Relaxed structures: VNi

A uniaxial stress strained VNi along [001]. Positive strain is tensile. The atoms and the rest of the lattice relaxed, so that the only stress is the imposed one.

VNi (P4/mmm), relaxed in WC (GPAW):
{"group": "P4/mmm", "cell": {"a": 2.501, "c": 3.692}, "sites": [["Ni", "1d", 0.5, 0.5, 0.5], ["V", "1a", 0, 0, 0]]}

VNi (P4/mmm), relaxed in TM (VASP):
{"group": "P4/mmm", "cell": {"a": 2.503, "c": 3.707}, "sites": [["Ni", "1d", 0.5, 0.5, 0.5], ["V", "1a", 0, 0, 0]]}

VNi (P4/mmm), -1% uniaxial strain along [001], relaxed in r2SCAN (VASP):
{"group": "P4/mmm", "cell": {"a": 2.51, "c": 3.673}, "sites": [["Ni", "1d", 0.5, 0.5, 0.5], ["V", "1a", 0, 0, 0]]}

VNi (P4/mmm), -1% uniaxial strain along [001], relaxed in PBEsol (VASP):
{"group": "P4/mmm", "cell": {"a": 2.498, "c": 3.65}, "sites": [["Ni", "1d", 0.5, 0.5, 0.5], ["V", "1a", 0, 0, 0]]}

VNi (P4/mmm), -1% uniaxial strain along [001], relaxed in TM (VASP):
{"group": "P4/mmm", "cell": {"a": 2.51, "c": 3.669}, "sites": [["Ni", "1d", 0.5, 0.5, 0.5], ["V", "1a", 0, 0, 0]]}

VNi (P4/mmm), -0.5% uniaxial strain along [001], relaxed in r2SCAN (VASP):
{"group": "P4/mmm", "cell": {"a": 2.506, "c": 3.691}, "sites": [["Ni", "1d", 0.5, 0.5, 0.5], ["V", "1a", 0, 0, 0]]}

VNi (P4/mmm), -0.5% uniaxial strain along [001], relaxed in PBEsol (VASP):
{"group": "P4/mmm", "cell": {"a": 2.494, "c": 3.668}, "sites": [["Ni", "1d", 0.5, 0.5, 0.5], ["V", "1a", 0, 0, 0]]}

VNi (P4/mmm), -0.5% uniaxial strain along [001], relaxed in TM (VASP):
{"group": "P4/mmm", "cell": {"a": 2.507, "c": 3.688}, "sites": [["Ni", "1d", 0.5, 0.5, 0.5], ["V", "1a", 0, 0, 0]]}

VNi (P4/mmm), +0.5% uniaxial strain along [001], relaxed in r2SCAN (VASP):
{"group": "P4/mmm", "cell": {"a": 2.498, "c": 3.728}, "sites": [["Ni", "1d", 0.5, 0.5, 0.5], ["V", "1a", 0, 0, 0]]}

VNi (P4/mmm), +0.5% uniaxial strain along [001], relaxed in PBEsol (VASP):
{"group": "P4/mmm", "cell": {"a": 2.486, "c": 3.705}, "sites": [["Ni", "1d", 0.5, 0.5, 0.5], ["V", "1a", 0, 0, 0]]}

VNi (P4/mmm), +0.5% uniaxial strain along [001], relaxed in TM (VASP):
{"group": "P4/mmm", "cell": {"a": 2.5, "c": 3.725}, "sites": [["Ni", "1d", 0.5, 0.5, 0.5], ["V", "1a", 0, 0, 0]]}

VNi (P4/mmm), +1% uniaxial strain along [001], relaxed in r2SCAN (VASP):
{"group": "P4/mmm", "cell": {"a": 2.494, "c": 3.747}, "sites": [["Ni", "1d", 0.5, 0.5, 0.5], ["V", "1a", 0, 0, 0]]}

VNi (P4/mmm), +1% uniaxial strain along [001], relaxed in PBEsol (VASP):
{"group": "P4/mmm", "cell": {"a": 2.482, "c": 3.724}, "sites": [["Ni", "1d", 0.5, 0.5, 0.5], ["V", "1a", 0, 0, 0]]}

VNi (P4/mmm), +1% uniaxial strain along [001], relaxed in WC (GPAW):
{"group": "P4/mmm", "cell": {"a": 2.493, "c": 3.729}, "sites": [["Ni", "1d", 0.5, 0.5, 0.5], ["V", "1a", 0, 0, 0]]}

VNi (P4/mmm), +1% uniaxial strain along [001], relaxed in TM (VASP):
{"group": "P4/mmm", "cell": {"a": 2.495, "c": 3.743}, "sites": [["Ni", "1d", 0.5, 0.5, 0.5], ["V", "1a", 0, 0, 0]]}

VNi (P4/mmm), +1% uniaxial strain along [001], other dimensions held, relaxed in r2SCAN (VASP):
{"group": "P4/mmm", "cell": {"a": 2.502, "c": 3.747}, "sites": [["Ni", "1d", 0.5, 0.5, 0.5], ["V", "1a", 0, 0, 0]]}

VNi (P4/mmm), +1% uniaxial strain along [001], other dimensions held, relaxed in PBEsol (VASP):
{"group": "Cmmm", "cell": {"a": 3.52, "b": 3.521, "c": 3.724}, "sites": [["Ni", "2c", 0, 0.5, 0.5], ["V", "2a", 0, 0, 0]]}

VNi (P4/mmm), +1% uniaxial strain along [001], other dimensions held, relaxed in TM (VASP):
{"group": "P4/mmm", "cell": {"a": 2.503, "c": 3.743}, "sites": [["Ni", "1d", 0.5, 0.5, 0.5], ["V", "1a", 0, 0, 0]]}
